Monoclinic GaVS2Se2 from first principles

The starting structure is that of SnSe2 (P-3m1), with half of the Se replaced by S and Sn replaced by equal parts of Ga and V in one ordered arrangement.

We optimised the atoms and lattice with plane-wave PBE+D3(BJ) in VASP, keeping the symmetry.

Computing times, on virtual CPUs of a shared server
Method | k-points | One run
PBE+D3(BJ) (VASP) | 7×11×6 | 4.1 min on 4 CPUs
One run is the wall time to compute the 6-atom cell from scratch, at fixed geometry with those k-points, plus any analysis of its bands, orbitals and charges, which differs between methods.

A machine-learned potential finds that this structure, once disturbed, distorts and gains at least 5 meV per atom. The density of states is a broadened average over interpolated bands, and can be 20% or more from the value at the Fermi level itself. The formation energy's elemental references include the S8 molecule. The spins were started parallel, and another order may lie lower. The k-mesh alone can make changes of about 3% in the density of states, so its trend here is hardly resolved.

The crystal is monoclinic (Pm). Its primitive cell in extended XYZ format, in Å:
6
Lattice="-0.0674 0 -5.6873 0 3.2986 0 6.2229 0 0.0024" pbc="T T T"
S 4.078 0 -4.311
S 1.032 1.649 -4.281
V 2.963 1.649 -5.47
Ga 0.098 0 -0.033
Se 5 1.649 -1.464
Se 2.184 0 -1.498

Formation energy (eV/atom): PBE+D3(BJ) gives −0.550
Spin moment per atom (μB): PBE+D3(BJ) gives 0.05
Volume per atom (Å³): PBE+D3(BJ) gives 19.46
Density of states at E_F (states/eV per atom): PBE+D3(BJ) gives 0.48

It has no band gap in PBE+D3(BJ), and the states at the Fermi level are mainly V d and Se p.